Relaxed structures: Pb2SnGe

A uniaxial stress strained Pb2SnGe along [110]. Positive strain is tensile. Indices refer to the conventional cell of the ordered crystal (P-4m2). On the cubic axes of the simpler crystal in which Ge and Sn aren't told apart, [110] is of the type <100>. The atoms and the rest of the lattice relaxed, so that the only stress is the imposed one.

Pb2SnGe (P-4m2), -1% uniaxial strain along [110], relaxed in r2SCAN (VASP):
{"group": "C222", "cell": {"a": 6.486, "b": 6.575, "c": 6.595}, "sites": [["Ge", "2a", 0, 0, 0], ["Pb", "4k", 0.25, 0.25, 0.234], ["Sn", "2c", 0, 0.5, 0.5]]}

Pb2SnGe (P-4m2), -1% uniaxial strain along [110], relaxed in PBEsol (VASP):
{"group": "C222", "cell": {"a": 6.457, "b": 6.548, "c": 6.564}, "sites": [["Ge", "2a", 0, 0, 0], ["Pb", "4k", 0.25, 0.25, 0.2337], ["Sn", "2c", 0, 0.5, 0.5]]}

Pb2SnGe (P-4m2), -1% uniaxial strain along [110], relaxed in LAK (VASP):
{"group": "C222", "cell": {"a": 6.676, "b": 6.768, "c": 6.789}, "sites": [["Ge", "2a", 0, 0, 0], ["Pb", "4k", 0.25, 0.25, 0.2344], ["Sn", "2c", 0, 0.5, 0.5]]}

Pb2SnGe (P-4m2), -1% uniaxial strain along [110], relaxed in LDA (CP2K):
{"group": "C222", "cell": {"a": 6.295, "b": 6.379, "c": 6.384}, "sites": [["Ge", "2a", 0, 0, 0], ["Pb", "4k", 0.25, 0.25, 0.2355], ["Sn", "2c", 0, 0.5, 0.5]]}

Pb2SnGe (P-4m2), -2% uniaxial strain along [110], relaxed in r2SCAN (VASP):
{"group": "C222", "cell": {"a": 6.42, "b": 6.601, "c": 6.621}, "sites": [["Ge", "2a", 0, 0, 0], ["Pb", "4k", 0.25, 0.25, 0.234], ["Sn", "2c", 0, 0.5, 0.5]]}

Pb2SnGe (P-4m2), -2% uniaxial strain along [110], relaxed in PBEsol (VASP):
{"group": "C222", "cell": {"a": 6.391, "b": 6.575, "c": 6.591}, "sites": [["Ge", "2a", 0, 0, 0], ["Pb", "4k", 0.25, 0.25, 0.2338], ["Sn", "2c", 0, 0.5, 0.5]]}

Pb2SnGe (P-4m2), -2% uniaxial strain along [110], relaxed in LAK (VASP):
{"group": "C222", "cell": {"a": 6.608, "b": 6.793, "c": 6.814}, "sites": [["Ge", "2a", 0, 0, 0], ["Pb", "4k", 0.25, 0.25, 0.2344], ["Sn", "2c", 0, 0.5, 0.5]]}

Pb2SnGe (P-4m2), -2% uniaxial strain along [110], relaxed in LDA (CP2K):
{"group": "C222", "cell": {"a": 6.232, "b": 6.4, "c": 6.41}, "sites": [["Ge", "2a", 0, 0, 0], ["Pb", "4k", 0.25, 0.25, 0.2355], ["Sn", "2c", 0, 0.5, 0.5]]}

Pb2SnGe (P-4m2), -3% uniaxial strain along [110], relaxed in r2SCAN (VASP):
{"group": "C222", "cell": {"a": 6.355, "b": 6.626, "c": 6.648}, "sites": [["Ge", "2a", 0, 0, 0], ["Pb", "4k", 0.25, 0.25, 0.234], ["Sn", "2c", 0, 0.5, 0.5]]}

Pb2SnGe (P-4m2), -3% uniaxial strain along [110], relaxed in PBEsol (VASP):
{"group": "C222", "cell": {"a": 6.326, "b": 6.599, "c": 6.618}, "sites": [["Ge", "2a", 0, 0, 0], ["Pb", "4k", 0.25, 0.25, 0.2338], ["Sn", "2c", 0, 0.5, 0.5]]}

Pb2SnGe (P-4m2), -3% uniaxial strain along [110], relaxed in LAK (VASP):
{"group": "C222", "cell": {"a": 6.541, "b": 6.817, "c": 6.84}, "sites": [["Ge", "2a", 0, 0, 0], ["Pb", "4k", 0.25, 0.25, 0.2344], ["Sn", "2c", 0, 0.5, 0.5]]}

Pb2SnGe (P-4m2), -3% uniaxial strain along [110], relaxed in LDA (CP2K):
{"group": "C222", "cell": {"a": 6.168, "b": 6.425, "c": 6.435}, "sites": [["Ge", "2a", 0, 0, 0], ["Pb", "4k", 0.25, 0.25, 0.2355], ["Sn", "2c", 0, 0.5, 0.5]]}

Pb2SnGe (P-4m2), -3% uniaxial strain along [110], other dimensions held, relaxed in r2SCAN (VASP):
{"group": "C222", "cell": {"a": 6.355, "b": 6.551, "c": 6.57}, "sites": [["Ge", "2a", 0, 0, 0], ["Pb", "4k", 0.25, 0.25, 0.2339], ["Sn", "2c", 0, 0.5, 0.5]]}

Pb2SnGe (P-4m2), -3% uniaxial strain along [110], other dimensions held, relaxed in PBEsol (VASP):
{"group": "C222", "cell": {"a": 6.326, "b": 6.522, "c": 6.538}, "sites": [["Ge", "2a", 0, 0, 0], ["Pb", "4k", 0.25, 0.25, 0.2336], ["Sn", "2c", 0, 0.5, 0.5]]}

Pb2SnGe (P-4m2), -3% uniaxial strain along [110], other dimensions held, relaxed in LAK (VASP):
{"group": "C222", "cell": {"a": 6.541, "b": 6.743, "c": 6.765}, "sites": [["Ge", "2a", 0, 0, 0], ["Pb", "4k", 0.25, 0.25, 0.2343], ["Sn", "2c", 0, 0.5, 0.5]]}

Pb2SnGe (P-4m2), -3% uniaxial strain along [110], other dimensions held, relaxed in LDA (CP2K):
{"group": "C222", "cell": {"a": 6.168, "b": 6.359, "c": 6.36}, "sites": [["Ge", "2a", 0, 0, 0], ["Pb", "4k", 0.25, 0.25, 0.2354], ["Sn", "2c", 0, 0.5, 0.5]]}
